Relaxed structures: La4PtPd3

In La4PtPd3, a fraction x of the Pd atoms was replaced by Ni. Every composition used one cell of 8 atoms with 3 of these sites, and the atoms and the lattice relaxed.

La4PtPd3 (Pmm2), relaxed in PBEsol (our DFT code):
{"group": "Pmm2", "cell": {"a": 3.927, "b": 4.551, "c": 10.952}, "sites": [["La", "1a", 0, 0, 0.9991], ["La", "1b", 0, 0.5, 0.2678], ["La", "1c", 0.5, 0, 0.5001], ["La", "1d", 0.5, 0.5, 0.7729], ["Pd", "1a", 0, 0, 0.7211], ["Pd", "1b", 0, 0.5, 0.5484], ["Pd", "1c", 0.5, 0, 0.2242], ["Pt", "1d", 0.5, 0.5, 0.046]]}

La4PtPd3 (Pmm2), relaxed in SOGGA (VASP):
{"group": "Pmm2", "cell": {"a": 3.9, "b": 4.546, "c": 10.883}, "sites": [["La", "1a", 0, 0, 0.9986], ["La", "1b", 0, 0.5, 0.2682], ["La", "1c", 0.5, 0, 0.4997], ["La", "1d", 0.5, 0.5, 0.7734], ["Pd", "1a", 0, 0, 0.7201], ["Pd", "1b", 0, 0.5, 0.5496], ["Pd", "1c", 0.5, 0, 0.2228], ["Pt", "1d", 0.5, 0.5, 0.0473]]}

La4PtPd3 (Pmm2), relaxed in r2SCAN+rVV10 (our DFT code):
{"group": "Pmm2", "cell": {"a": 3.953, "b": 4.581, "c": 11.082}, "sites": [["La", "1a", 0, 0, 0.9996], ["La", "1b", 0, 0.5, 0.2672], ["La", "1c", 0.5, 0, 0.5006], ["La", "1d", 0.5, 0.5, 0.7727], ["Pd", "1a", 0, 0, 0.7221], ["Pd", "1b", 0, 0.5, 0.5477], ["Pd", "1c", 0.5, 0, 0.2251], ["Pt", "1d", 0.5, 0.5, 0.0447]]}

La4PtPd3 (Pmm2), relaxed in HSE06 (our DFT code):
{"group": "Pmm2", "cell": {"a": 3.957, "b": 4.689, "c": 11.083}, "sites": [["La", "1a", 0, 0, 0], ["La", "1b", 0, 0.5, 0.2655], ["La", "1c", 0.5, 0, 0.5011], ["La", "1d", 0.5, 0.5, 0.7736], ["Pd", "1a", 0, 0, 0.7207], ["Pd", "1b", 0, 0.5, 0.5496], ["Pd", "1c", 0.5, 0, 0.2229], ["Pt", "1d", 0.5, 0.5, 0.0461]]}

La4PtPd3 (Pmm2), relaxed in HISS (our DFT code):
{"group": "Pmm2", "cell": {"a": 3.961, "b": 4.721, "c": 11.096}, "sites": [["La", "1a", 0, 0, 0.0003], ["La", "1b", 0, 0.5, 0.2647], ["La", "1c", 0.5, 0, 0.5015], ["La", "1d", 0.5, 0.5, 0.7739], ["Pd", "1a", 0, 0, 0.7203], ["Pd", "1b", 0, 0.5, 0.5501], ["Pd", "1c", 0.5, 0, 0.2224], ["Pt", "1d", 0.5, 0.5, 0.0465]]}

La4PtNiPd2 (Pmm2), relaxed in PBEsol (our DFT code):
{"group": "Pmm2", "cell": {"a": 3.908, "b": 4.508, "c": 10.818}, "sites": [["La", "1a", 0, 0, 0.9901], ["La", "1b", 0, 0.5, 0.2681], ["La", "1c", 0.5, 0, 0.5074], ["La", "1d", 0.5, 0.5, 0.7721], ["Ni", "1a", 0, 0, 0.7171], ["Pd", "1b", 0, 0.5, 0.5551], ["Pd", "1c", 0.5, 0, 0.2236], ["Pt", "1d", 0.5, 0.5, 0.0461]]}

La4PtNiPd2 (Pmm2), relaxed in SOGGA (VASP):
{"group": "Pmm2", "cell": {"a": 3.879, "b": 4.503, "c": 10.755}, "sites": [["La", "1a", 0, 0, 0.9899], ["La", "1b", 0, 0.5, 0.2686], ["La", "1c", 0.5, 0, 0.507], ["La", "1d", 0.5, 0.5, 0.7727], ["Ni", "1a", 0, 0, 0.7158], ["Pd", "1b", 0, 0.5, 0.556], ["Pd", "1c", 0.5, 0, 0.2224], ["Pt", "1d", 0.5, 0.5, 0.0472]]}

La4PtNiPd2 (Pmm2), relaxed in r2SCAN+rVV10 (our DFT code):
{"group": "Pmm2", "cell": {"a": 3.934, "b": 4.549, "c": 10.919}, "sites": [["La", "1a", 0, 0, 0.99], ["La", "1b", 0, 0.5, 0.2673], ["La", "1c", 0.5, 0, 0.5081], ["La", "1d", 0.5, 0.5, 0.7717], ["Ni", "1a", 0, 0, 0.7187], ["Pd", "1b", 0, 0.5, 0.5545], ["Pd", "1c", 0.5, 0, 0.2242], ["Pt", "1d", 0.5, 0.5, 0.0452]]}

La4PtNiPd2 (Pmm2), relaxed in HSE06 (our DFT code):
{"group": "Pmm2", "cell": {"a": 3.933, "b": 4.651, "c": 10.951}, "sites": [["La", "1a", 0, 0, 0.9915], ["La", "1b", 0, 0.5, 0.2657], ["La", "1c", 0.5, 0, 0.5084], ["La", "1d", 0.5, 0.5, 0.7721], ["Ni", "1a", 0, 0, 0.7185], ["Pd", "1b", 0, 0.5, 0.5557], ["Pd", "1c", 0.5, 0, 0.2223], ["Pt", "1d", 0.5, 0.5, 0.0455]]}

La4PtNiPd2 (Pmm2), relaxed in HISS (our DFT code):
{"group": "Pmm2", "cell": {"a": 3.937, "b": 4.69, "c": 10.937}, "sites": [["La", "1a", 0, 0, 0.9915], ["La", "1b", 0, 0.5, 0.2652], ["La", "1c", 0.5, 0, 0.5094], ["La", "1d", 0.5, 0.5, 0.7723], ["Ni", "1a", 0, 0, 0.7183], ["Pd", "1b", 0, 0.5, 0.5558], ["Pd", "1c", 0.5, 0, 0.2216], ["Pt", "1d", 0.5, 0.5, 0.0457]]}

La4PtNi2Pd (Pmm2), relaxed in PBEsol (our DFT code):
{"group": "Pmm2", "cell": {"a": 3.898, "b": 4.411, "c": 10.79}, "sites": [["La", "1a", 0, 0, 0.9972], ["La", "1b", 0, 0.5, 0.2689], ["La", "1c", 0.5, 0, 0.4981], ["La", "1d", 0.5, 0.5, 0.7718], ["Ni", "1a", 0, 0, 0.7162], ["Ni", "1c", 0.5, 0, 0.2193], ["Pd", "1b", 0, 0.5, 0.5549], ["Pt", "1d", 0.5, 0.5, 0.0533]]}

La4PtNi2Pd (Pmm2), relaxed in HISS (our DFT code):
{"group": "Pmm2", "cell": {"a": 3.921, "b": 4.602, "c": 10.907}, "sites": [["La", "1a", 0, 0, 0.9995], ["La", "1b", 0, 0.5, 0.2657], ["La", "1c", 0.5, 0, 0.501], ["La", "1d", 0.5, 0.5, 0.7721], ["Ni", "1a", 0, 0, 0.7166], ["Ni", "1c", 0.5, 0, 0.2181], ["Pd", "1b", 0, 0.5, 0.5548], ["Pt", "1d", 0.5, 0.5, 0.0519]]}

La4PtNi3 (Pmm2), relaxed in PBEsol (our DFT code):
{"group": "Pmm2", "cell": {"a": 3.863, "b": 4.362, "c": 10.649}, "sites": [["La", "1a", 0, 0, 0.9979], ["La", "1b", 0, 0.5, 0.2783], ["La", "1c", 0.5, 0, 0.4987], ["La", "1d", 0.5, 0.5, 0.7632], ["Ni", "1a", 0, 0, 0.705], ["Ni", "1b", 0, 0.5, 0.5604], ["Ni", "1c", 0.5, 0, 0.2211], ["Pt", "1d", 0.5, 0.5, 0.0551]]}

La4PtNi3 (Pmm2), relaxed in SOGGA (VASP):
{"group": "Pmm2", "cell": {"a": 3.837, "b": 4.355, "c": 10.581}, "sites": [["La", "1a", 0, 0, 0.9976], ["La", "1b", 0, 0.5, 0.279], ["La", "1c", 0.5, 0, 0.4983], ["La", "1d", 0.5, 0.5, 0.7638], ["Ni", "1a", 0, 0, 0.7044], ["Ni", "1b", 0, 0.5, 0.561], ["Ni", "1c", 0.5, 0, 0.2196], ["Pt", "1d", 0.5, 0.5, 0.056]]}

La4PtNi3 (Pmm2), relaxed in r2SCAN+rVV10 (our DFT code):
{"group": "Pmm2", "cell": {"a": 3.889, "b": 4.405, "c": 10.741}, "sites": [["La", "1a", 0, 0, 0.9984], ["La", "1b", 0, 0.5, 0.2779], ["La", "1c", 0.5, 0, 0.499], ["La", "1d", 0.5, 0.5, 0.7625], ["Ni", "1a", 0, 0, 0.7046], ["Ni", "1b", 0, 0.5, 0.5609], ["Ni", "1c", 0.5, 0, 0.2216], ["Pt", "1d", 0.5, 0.5, 0.0547]]}

La4PtNi3 (Pmm2), relaxed in HISS (our DFT code) (doubtful: it relaxed to a cell whose proportions differ from the given one's by over 8%):
{"group": "Pmm2", "cell": {"a": 3.91, "b": 4.648, "c": 10.429}, "sites": [["La", "1a", 0, 0, 0.0006], ["La", "1b", 0, 0.5, 0.2788], ["La", "1c", 0.5, 0, 0.4983], ["La", "1d", 0.5, 0.5, 0.7627], ["Ni", "1a", 0, 0, 0.7032], ["Ni", "1b", 0, 0.5, 0.5574], ["Ni", "1c", 0.5, 0, 0.2221], ["Pt", "1d", 0.5, 0.5, 0.0565]]}
